Relaxed structures: GeSi9C2

One point defect at a time was put into GeSi9C2: Si vacancy (site 6 of 9); Si vacancy (site 9 of 9). The perfect cell has 48 atoms. Its lattice was held, and the atoms relaxed.

GeSi9C2 (Pmm2), relaxed in r2SCAN+D3(BJ)-ATM:
{"group": "Pmm2", "cell": {"a": 3.589, "b": 3.595, "c": 15.248}, "sites": [["C", "1b", 0, 0.5, 0.3577], ["C", "1c", 0.5, 0, 0.4765], ["Ge", "1b", 0, 0.5, 0.0102], ["Si", "1a", 0, 0, 0.2925], ["Si", "1a", 0, 0, 0.5419], ["Si", "1a", 0, 0, 0.9142], ["Si", "1b", 0, 0.5, 0.6355], ["Si", "1c", 0.5, 0, 0.1985], ["Si", "1c", 0.5, 0, 0.8213], ["Si", "1d", 0.5, 0.5, 0.1064], ["Si", "1d", 0.5, 0.5, 0.4171], ["Si", "1d", 0.5, 0.5, 0.7282]]}

A neutral Si vacancy (site 6 of 9) in GeSi9C2 (Pmm2), 48-atom cell, relaxed in r2SCAN:
{"group": "Fmm2", "cell": {"a": 7.206, "b": 14.414, "c": 30.595}, "sites": [["C", "4a", 0, 0, 0.3036], ["C", "4a", 0, 0, 0.8027], ["C", "8c", 0, 0.2499, 0.8048], ["C", "16e", 0.2471, 0.122, 0.8642], ["Ge", "4a", 0, 0, 0.1304], ["Ge", "4a", 0, 0, 0.6289], ["Ge", "8c", 0, 0.2487, 0.1295], ["Si", "4a", 0, 0, 0.9466], ["Si", "8b", 0.25, 0.25, 0.1781], ["Si", "8b", 0.25, 0.25, 0.3355], ["Si", "8b", 0.25, 0.25, 0.4889], ["Si", "8c", 0, 0.0976, 0.396], ["Si", "8c", 0, 0.1231, 0.0815], ["Si", "8c", 0, 0.125, 0.2718], ["Si", "8c", 0, 0.1259, 0.7716], ["Si", "8c", 0, 0.127, 0.5814], ["Si", "8c", 0, 0.1276, 0.8977], ["Si", "8c", 0, 0.234, 0.4421], ["Si", "8d", 0.208, 0, 0.4863], ["Si", "8d", 0.244, 0, 0.8334], ["Si", "8d", 0.248, 0, 0.6786], ["Si", "16e", 0.2496, 0.122, 0.0344], ["Si", "16e", 0.2498, 0.1255, 0.7243]]}

A neutral Si vacancy (site 6 of 9) in GeSi9C2 (Pmm2), 48-atom cell, relaxed in PBEsol:
{"group": "Fmm2", "cell": {"a": 7.195, "b": 14.425, "c": 30.353}, "sites": [["C", "4a", 0, 0, 0.3046], ["C", "4a", 0, 0, 0.8035], ["C", "8c", 0, 0.2497, 0.8061], ["C", "16e", 0.2474, 0.1219, 0.8641], ["Ge", "4a", 0, 0, 0.131], ["Ge", "4a", 0, 0, 0.6291], ["Ge", "8c", 0, 0.2479, 0.1288], ["Si", "4a", 0, 0, 0.9465], ["Si", "8b", 0.25, 0.25, 0.1783], ["Si", "8b", 0.25, 0.25, 0.3363], ["Si", "8b", 0.25, 0.25, 0.4886], ["Si", "8c", 0, 0.0962, 0.3958], ["Si", "8c", 0, 0.1215, 0.0805], ["Si", "8c", 0, 0.1255, 0.2735], ["Si", "8c", 0, 0.1263, 0.7733], ["Si", "8c", 0, 0.1266, 0.5808], ["Si", "8c", 0, 0.1273, 0.897], ["Si", "8c", 0, 0.2337, 0.4413], ["Si", "8d", 0.1968, 0, 0.483], ["Si", "8d", 0.2443, 0, 0.8337], ["Si", "8d", 0.2473, 0, 0.6797], ["Si", "16e", 0.2494, 0.1196, 0.533], ["Si", "16e", 0.2496, 0.1261, 0.7254]]}

A neutral Si vacancy (site 6 of 9) in GeSi9C2 (Pmm2), 48-atom cell, relaxed in r2SCAN+D3(BJ)-ATM:
{"group": "Fmm2", "cell": {"a": 7.178, "b": 14.382, "c": 30.497}, "sites": [["C", "4a", 0, 0, 0.0537], ["C", "4a", 0, 0, 0.5527], ["C", "8c", 0, 0.2498, 0.5549], ["C", "16e", 0.2472, 0.1221, 0.6141], ["Ge", "4a", 0, 0, 0.3789], ["Ge", "4a", 0, 0, 0.8805], ["Ge", "8c", 0, 0.2489, 0.8795], ["Si", "4a", 0, 0, 0.6961], ["Si", "8b", 0.25, 0.25, 0.0855], ["Si", "8b", 0.25, 0.25, 0.2389], ["Si", "8b", 0.25, 0.25, 0.4282], ["Si", "8c", 0, 0.0973, 0.146], ["Si", "8c", 0, 0.1233, 0.8317], ["Si", "8c", 0, 0.125, 0.022], ["Si", "8c", 0, 0.126, 0.5217], ["Si", "8c", 0, 0.1269, 0.3314], ["Si", "8c", 0, 0.1279, 0.6475], ["Si", "8c", 0, 0.2337, 0.192], ["Si", "8d", 0.2107, 0, 0.2363], ["Si", "8d", 0.244, 0, 0.5834], ["Si", "8d", 0.2478, 0, 0.4287], ["Si", "16e", 0.2491, 0.1221, 0.7844], ["Si", "16e", 0.2499, 0.1255, 0.4744]]}

A neutral Si vacancy (site 9 of 9) in GeSi9C2 (Pmm2), 48-atom cell, relaxed in r2SCAN:
{"group": "Fmm2", "cell": {"a": 7.206, "b": 14.414, "c": 30.595}, "sites": [["C", "8b", 0.25, 0.25, 0.0522], ["C", "8c", 0, 0.1253, 0.113], ["C", "8c", 0, 0.1259, 0.6133], ["C", "8d", 0.2446, 0, 0.5544], ["Ge", "8b", 0.25, 0.25, 0.3801], ["Ge", "8d", 0.2067, 0, 0.8838], ["Si", "4a", 0, 0, 0.0835], ["Si", "4a", 0, 0, 0.2381], ["Si", "4a", 0, 0, 0.4257], ["Si", "4a", 0, 0, 0.5839], ["Si", "4a", 0, 0, 0.7399], ["Si", "8b", 0.25, 0.25, 0.193], ["Si", "8c", 0, 0.0912, 0.974], ["Si", "8c", 0, 0.1234, 0.2858], ["Si", "8c", 0, 0.1267, 0.7864], ["Si", "8c", 0, 0.1309, 0.4725], ["Si", "8c", 0, 0.2301, 0.9297], ["Si", "8c", 0, 0.2492, 0.2392], ["Si", "8c", 0, 0.2496, 0.5824], ["Si", "8d", 0.2479, 0, 0.6926], ["Si", "16e", 0.2483, 0.1211, 0.3329], ["Si", "16e", 0.2492, 0.1255, 0.6457], ["Si", "16e", 0.2496, 0.1228, 0.0203]]}

A neutral Si vacancy (site 9 of 9) in GeSi9C2 (Pmm2), 48-atom cell, relaxed in PBEsol:
{"group": "Fmm2", "cell": {"a": 7.195, "b": 14.425, "c": 30.353}, "sites": [["C", "8b", 0.25, 0.25, 0.0524], ["C", "8c", 0, 0.1257, 0.1121], ["C", "8c", 0, 0.1261, 0.6124], ["C", "8d", 0.2455, 0, 0.5547], ["Ge", "8b", 0.25, 0.25, 0.3802], ["Ge", "8d", 0.1998, 0, 0.8863], ["Si", "4a", 0, 0, 0.0831], ["Si", "4a", 0, 0, 0.2372], ["Si", "4a", 0, 0, 0.4264], ["Si", "4a", 0, 0, 0.5837], ["Si", "4a", 0, 0, 0.7393], ["Si", "8b", 0.25, 0.25, 0.1924], ["Si", "8c", 0, 0.0901, 0.9737], ["Si", "8c", 0, 0.1221, 0.286], ["Si", "8c", 0, 0.1265, 0.7864], ["Si", "8c", 0, 0.131, 0.4731], ["Si", "8c", 0, 0.2298, 0.9304], ["Si", "8c", 0, 0.2487, 0.2392], ["Si", "8c", 0, 0.2494, 0.582], ["Si", "8d", 0.2474, 0, 0.6915], ["Si", "16e", 0.2485, 0.123, 0.0211], ["Si", "16e", 0.249, 0.1193, 0.3335], ["Si", "16e", 0.2493, 0.1257, 0.6443]]}

A neutral Si vacancy (site 9 of 9) in GeSi9C2 (Pmm2), 48-atom cell, relaxed in r2SCAN+D3(BJ)-ATM:
{"group": "Fmm2", "cell": {"a": 7.178, "b": 14.382, "c": 30.497}, "sites": [["C", "8b", 0.25, 0.25, 0.3022], ["C", "8c", 0, 0.1254, 0.3629], ["C", "8c", 0, 0.126, 0.8632], ["C", "8d", 0.2448, 0, 0.8044], ["Ge", "8b", 0.25, 0.25, 0.1301], ["Ge", "8d", 0.2076, 0, 0.1339], ["Si", "4a", 0, 0, 0.3334], ["Si", "4a", 0, 0, 0.4881], ["Si", "4a", 0, 0, 0.6759], ["Si", "4a", 0, 0, 0.8338], ["Si", "4a", 0, 0, 0.9899], ["Si", "8b", 0.25, 0.25, 0.4429], ["Si", "8c", 0, 0.091, 0.2238], ["Si", "8c", 0, 0.1234, 0.5357], ["Si", "8c", 0, 0.1267, 0.0365], ["Si", "8c", 0, 0.131, 0.7225], ["Si", "8c", 0, 0.23, 0.1798], ["Si", "8c", 0, 0.2493, 0.4892], ["Si", "8c", 0, 0.2495, 0.8324], ["Si", "8d", 0.2478, 0, 0.9426], ["Si", "16e", 0.2481, 0.1211, 0.583], ["Si", "16e", 0.2493, 0.1255, 0.8956], ["Si", "16e", 0.2494, 0.1228, 0.2704]]}
